Monoclinic Ge4O2SeTe from first principles

This crystal was built from Ge4S2SeTe (Pm; itself made from GeSe by substitution) by replacing S by O.

We optimised the atoms and lattice with plane-wave rVV10 in our DFT code, keeping the symmetry.

Computing times, on virtual CPUs of a shared Intel Xeon (Granite Rapids) server
Method | k-points | One run
rVV10 (our DFT code) | 8×9×3 | 3.6 min on 1 CPU
MS2 (VASP) | 8×9×3 | not given
One run is the wall time to compute the 8-atom cell from scratch, at fixed geometry with those k-points, plus any analysis of its bands, orbitals and charges, which differs between methods.

An atom moved by 1.3 Å as the cell relaxed, so its bonds may not be those that it was built with. A machine-learned potential finds that this structure, once disturbed, distorts and gains at least 68 meV per atom. Spin-orbit coupling is left out of the properties listed below, though the crystal holds Te. The geometry comes from the rVV10 functional, which tends to make lattice constants too large, by up to about 3%.

The crystal is monoclinic, Pm (No. 6), with a = 4.821 Å, b = 3.705 Å, c = 9.978 Å, β = 90.8°. Its sites are O 1b (0.704, 1/2, 0.749), 1a (0.202, 0, 0.742); Ge 1b (0.995, 1/2, 0.119), 1a (0.862, 0, 0.834), 1a (0.550, 0, 0.399), 1b (0.356, 1/2, 0.657); Se 1b (0.921, 1/2, 0.377); Te 1a (0.410, 0, 0.123).

Property | rVV10
Band gap (eV) | 0.08
Formation energy (eV/atom) | −0.626
Volume per atom (Å³) | 22.28

At 0 K, rVV10 finds it unstable, with imaginary vibration at the zone centre (down to 122i cm⁻¹).